Crystal record: ZrAuAg2 (Pmm2)

The starting structure is a calculated one from the Alexandria database (agm003166496).

We optimised the atoms and lattice with plane-wave r2SCAN in our DFT code, keeping the symmetry. For comparison we relaxed it with PBEsol (our DFT code).

Computing times, on virtual CPUs of a shared AMD EPYC server
Method | k-points | One run
r2SCAN (our DFT code) | 12×9×6 | 80 s on 1 CPU
PBEsol (our DFT code) | 12×9×6 | 59 s on 1 CPU
rMGGAC (VASP) | 12×9×6 | not given
MS2 (VASP) | 12×9×6 | not given
HSE06 (our DFT code) | 10×7×5 | 2 min on 2 CPUs
HSEsol+SOC (our DFT code) | 10×7×5 | 4.4 min on 8 CPUs
One run is the wall time to compute the 4-atom cell from scratch, at fixed geometry with those k-points, plus any analysis of its bands, orbitals and charges, which differs between methods.

The plasma energy is the unscreened one, from the bands' slopes on the Fermi surface, which was sampled on a fine grid of its own, and not on the k-mesh. It is not the plasmon's energy, which is shifted by transitions between bands. Among metals that have been measured, Drude fits to optical data mostly come within 10% of such values for simple and noble metals. They are up to about 40% lower for transition metals and their compounds, and lower still for strongly correlated ones. The mean over directions is a root mean square. Spin-orbit coupling can matter with Au: in tests on metals with 5d elements, it lowered the plasma energy by 5% typically and 17% at most. The product ρλ of resistivity and mean free path follows from the Fermi surface alone, which was sampled on a fine grid of its own, and not on the k-mesh. It assumes one mean free path λ for all electrons, and gives neither ρ nor λ by itself. The smaller it is, the less resistivity a thin film's or wire's surfaces add. As a guide to real films it is rough: among metals that have been measured, fits to resistivity against thickness match it for some, and are larger for most, at times tenfold. The mean over directions is a harmonic one. Spin-orbit coupling can matter with Au: in tests on W and Pt, it raised ρλ by 10 to 25%.

The crystal is orthorhombic (Pmm2). Its primitive cell in JSON:
{"lattice_angstrom": [[3.0618, 0.0, 0.0], [0.0, 3.7237, 0.0], [0.0, 0.0, 6.5382]], "species": ["Zr", "Ag", "Ag", "Au"], "fractional": [[0.0, 0.0, 0.001], [0.0, 0.0, 0.4939], [0.5, 0.5, 0.7226], [0.5, 0.5, 0.2468]]}

Method | Formation energy (eV/atom) | Volume per atom (Å³) | Drude plasma energy (mean over directions), in eV | Resistivity times mean free path, ρλ (mean over directions), in 10⁻¹⁶ Ω m²
r2SCAN | −0.192 | 18.64 | 4.87 | 11.7
PBEsol | −0.207 | 18.01 | 4.86 | 11.3

It has no band gap in r2SCAN. It has none in HSE06 or HSEsol+SOC either. The force field EAM has no result, as it relaxes the crystal to another structure.

At 0 K, PBEsol finds an imaginary vibration in a supercell of 128 atoms, which may only come from too few k-points, though PBEsol in the program VASP finds no imaginary vibration at the zone centre.